Computed properties of Cd3BeSSe3 (Amm2)

This crystal was modelled from Cd3ZnSSe3 (Amm2; itself made from CdSe by substitution) by replacing Zn by Be.

VASP relaxed the cell in PBEsol, with PBE PAW potentials (Be, S, Se, Cd), a 450 eV cutoff, Gaussian smearing of 0.02 eV. A copy was also relaxed with the hybrid HSE06 (VASP) and the machine-learned potential MACE-MPA-0.

Computing times, on virtual CPUs of a shared Intel Xeon server
Method | k-points | One run
PBEsol (VASP) | 7×4×4 | not given
r2SCAN (GPAW) | 7×4×4 | 4.3 min on 4 CPUs
HSE06 (VASP) | 4×2×2 | not given
MACE-MPA-0 | n/a | under 1 s on 1 CPU
One run is the wall time to compute the 8-atom cell from scratch, at fixed geometry with those k-points, plus any analysis of its bands, orbitals and charges, which differs between methods. Semilocal runs correct the energies, forces and stresses of HSE06 (VASP) for a coarse k-mesh, and a single run's time leaves them out.

The formation energy's elemental references include the S8 molecule. The HSE06 k-mesh is coarse, which can put its gap about 0.05 eV off.

The crystal is orthorhombic (Amm2). Its primitive cell in POSCAR format:
Cd3BeSSe3
1.0
4.0612 0 0
0 4.0934 5.8381
0 -4.0934 5.8381
S Be Se Cd
1 1 3 3
Direct
0.5 0.6255 0.6255
0 0.9981 0.9981
0.5 0.1025 0.1025
0 0.1138 0.6632
0 0.6632 0.1138
0.5 0.9972 0.4967
0.5 0.4967 0.9972
0 0.503 0.503

Be has 4 Se at 2.24 to 2.37 Å.

Property | Method and value
Band gap (eV) | PBEsol gives 1.04, HSE06 gives 2.07
Formation energy (eV/atom) | PBEsol gives −0.588, HSE06 gives −0.744, MACE-MPA-0 gives −0.622
Volume per atom (Å³) | PBEsol gives 24.26, HSE06 gives 24.86, MACE-MPA-0 gives 25.60
Bulk modulus (GPa) | PBEsol gives 58, MACE-MPA-0 gives 50
Harmonic-mean electron mass (m_e) | PBEsol gives 0.112, HSE06 gives 0.155
Harmonic-mean hole mass (m_e) | PBEsol gives 0.25, HSE06 gives 0.34

In PBEsol the gap is direct; the valence edge is mainly Se p; the conduction edge is mainly Cd s and Se s.

At 0 K, PBEsol finds no imaginary vibration at the zone centre.